Relaxed structures: BaPtZn

In BaPtZn, every Ba atom was replaced by Sr or La. Each began in the structure of BaPtZn, and the atoms and the lattice relaxed within its symmetry.

BaPtZn (P63/mmc), relaxed in PBEsol (our DFT code):
{"group": "P6_3/mmc", "cell": {"a": 4.414, "c": 8.894}, "sites": [["Ba", "2a", 0, 0, 0], ["Pt", "2c", "1/3", "2/3", 0.25], ["Zn", "2d", "1/3", "2/3", 0.75]]}

BaPtZn (P63/mmc), relaxed in r2SCAN-L (VASP):
{"group": "P6_3/mmc", "cell": {"a": 4.494, "c": 9.038}, "sites": [["Ba", "2a", 0, 0, 0], ["Pt", "2c", "1/3", "2/3", 0.25], ["Zn", "2d", "1/3", "2/3", 0.75]]}

BaPtZn (P63/mmc), relaxed in SCAN (GPAW):
{"group": "P6_3/mmc", "cell": {"a": 4.398, "c": 9.198}, "sites": [["Ba", "2a", 0, 0, 0], ["Pt", "2c", "1/3", "2/3", 0.25], ["Zn", "2d", "1/3", "2/3", 0.75]]}

BaPtZn (P63/mmc), relaxed in HSE12 (our DFT code):
{"group": "P6_3/mmc", "cell": {"a": 4.472, "c": 9.178}, "sites": [["Ba", "2a", 0, 0, 0], ["Pt", "2c", "1/3", "2/3", 0.25], ["Zn", "2d", "1/3", "2/3", 0.75]]}

SrPtZn (P63/mmc), relaxed in SCAN (GPAW):
{"group": "P6_3/mmc", "cell": {"a": 4.32, "c": 8.52}, "sites": [["Pt", "2c", "1/3", "2/3", 0.25], ["Sr", "2a", 0, 0, 0], ["Zn", "2d", "1/3", "2/3", 0.75]]}

SrPtZn (P63/mmc), relaxed in HSE06 (our DFT code):
{"group": "P6_3/mmc", "cell": {"a": 4.396, "c": 8.592}, "sites": [["Pt", "2c", "1/3", "2/3", 0.25], ["Sr", "2a", 0, 0, 0], ["Zn", "2d", "1/3", "2/3", 0.75]]}

SrPtZn (P63/mmc), relaxed in HSE12 (our DFT code):
{"group": "P6_3/mmc", "cell": {"a": 4.397, "c": 8.586}, "sites": [["Pt", "2c", "1/3", "2/3", 0.25], ["Sr", "2a", 0, 0, 0], ["Zn", "2d", "1/3", "2/3", 0.75]]}

LaPtZn (P63/mmc), unstable to distortion according to a learned potential, relaxed in PBEsol (our DFT code):
{"group": "P6_3/mmc", "cell": {"a": 4.431, "c": 7.596}, "sites": [["La", "2a", 0, 0, 0], ["Pt", "2c", "1/3", "2/3", 0.25], ["Zn", "2d", "1/3", "2/3", 0.75]]}

LaPtZn (P63/mmc), unstable to distortion according to a learned potential, relaxed in HSE06 (our DFT code):
{"group": "P6_3/mmc", "cell": {"a": 4.483, "c": 7.746}, "sites": [["La", "2a", 0, 0, 0], ["Pt", "2c", "1/3", "2/3", 0.25], ["Zn", "2d", "1/3", "2/3", 0.75]]}

LaPtZn (P63/mmc), unstable to distortion according to a learned potential, relaxed in HSE12 (our DFT code):
{"group": "P6_3/mmc", "cell": {"a": 4.486, "c": 7.742}, "sites": [["La", "2a", 0, 0, 0], ["Pt", "2c", "1/3", "2/3", 0.25], ["Zn", "2d", "1/3", "2/3", 0.75]]}

SrPtZn (P63/mmc), held on the lattice of BaPtZn, relaxed in r2SCAN (our DFT code):
{"group": "P6_3/mmc", "cell": {"a": 4.446, "c": 9.121}, "sites": [["Pt", "2c", "1/3", "2/3", 0.25], ["Sr", "2a", 0, 0, 0], ["Zn", "2d", "1/3", "2/3", 0.75]]}

SrPtZn (P63/mmc), held on the lattice of BaPtZn, relaxed in PBEsol (our DFT code):
{"group": "P6_3/mmc", "cell": {"a": 4.414, "c": 8.894}, "sites": [["Pt", "2c", "1/3", "2/3", 0.25], ["Sr", "2a", 0, 0, 0], ["Zn", "2d", "1/3", "2/3", 0.75]]}

SrPtZn (P63/mmc), held on the lattice of BaPtZn, relaxed in SCAN (GPAW):
{"group": "P6_3/mmc", "cell": {"a": 4.398, "c": 9.196}, "sites": [["Pt", "2c", "1/3", "2/3", 0.25], ["Sr", "2a", 0, 0, 0], ["Zn", "2d", "1/3", "2/3", 0.75]]}

SrPtZn (P63/mmc), held on the lattice of BaPtZn, relaxed in HSE06 (our DFT code):
{"group": "P6_3/mmc", "cell": {"a": 4.471, "c": 9.178}, "sites": [["Pt", "2c", "1/3", "2/3", 0.25], ["Sr", "2a", 0, 0, 0], ["Zn", "2d", "1/3", "2/3", 0.75]]}

SrPtZn (P63/mmc), held on the lattice of BaPtZn, relaxed in HSE12 (our DFT code):
{"group": "P6_3/mmc", "cell": {"a": 4.473, "c": 9.172}, "sites": [["Pt", "2c", "1/3", "2/3", 0.25], ["Sr", "2a", 0, 0, 0], ["Zn", "2d", "1/3", "2/3", 0.75]]}
